Relaxed structures: ErPt

Films of ErPt with (100) faces were cut to different thicknesses. Each has the bulk's composition, and bare surfaces. The in-plane lattice was held at the bulk's, and all atoms relaxed.

ErPt (Pnma), spin-polarized, relaxed in r2SCAN (VASP):
{"group": "Pnma", "cell": {"a": 7.024, "b": 4.43, "c": 5.547}, "sites": [["Er", "4c", 0.1825, 0.25, 0.1402], ["Pt", "4c", 0.0432, 0.25, 0.6554]]}

The (100) surface of ErPt (Pnma), 3.5 Å film, spin-polarized, relaxed in PBEsol (our DFT code):
4
Lattice="4.3679 0 0 0 5.5641 0 0 0 15.5064" pbc="T T F"
Er 1.092 0.768 6.637
Pt 1.092 3.659 7.64
Pt 3.276 1.905 7.866
Er 3.276 4.796 8.869
